Monoclinic Ti4Ni4SiGe3 from first principles

This crystal was modelled from TiNiGe (Pnma) by replacing 25% of the Ge by Si in an ordered pattern.

We optimised the atoms and lattice with plane-wave PBE in VASP, keeping the symmetry. For comparison we relaxed it with the machine-learned potential SevenNet-l3i5.

Computing times, on virtual CPUs of a shared server
Method | k-points | One run
PBE (VASP) | 5×9×5 | 2.1 min on 8 CPUs
SevenNet-l3i5 | n/a | under 1 s on 1 CPU
One run is the wall time to compute the 12-atom cell from scratch, at fixed geometry with those k-points, plus any analysis of its bands, orbitals and charges, which differs between methods.

The density of states is a broadened average over interpolated bands, and can be 20% or more from the value at the Fermi level itself. The properties listed below are for a state with no moment on Ni.

Monoclinic, Pm (No. 6), with a = 6.241 Å, b = 3.729 Å, c = 7.137 Å, β = 90.3°
Ti 1b (0.473, 1/2, 0.318), 1a (0.520, 0, 0.684), 1a (0.028, 0, 0.813), 1b (0.974, 1/2, 0.187)
Ni 1b (0.869, 1/2, 0.560), 1b (0.356, 1/2, 0.933), 1a (0.144, 0, 0.447), 1a (0.638, 0, 0.059)
Si 1b (0.238, 1/2, 0.620)
Ge 1a (0.759, 0, 0.379), 1b (0.742, 1/2, 0.877), 1a (0.258, 0, 0.123)

At 0 K, SevenNet-l3i5 finds no imaginary vibration in a supercell of 48 atoms.

Property | Method and value
Formation energy (eV/atom) | PBE gives −0.720, SevenNet-l3i5 gives −0.752
Volume per atom (Å³) | PBE gives 13.84, SevenNet-l3i5 gives 13.83
Bulk modulus (GPa) | SevenNet-l3i5 gives 159
Density of states within 0.4 eV of E_F (states/eV per atom) | PBE gives 0.58

It has no band gap in PBE, and the states at the Fermi level are mainly Ti d and Ni d.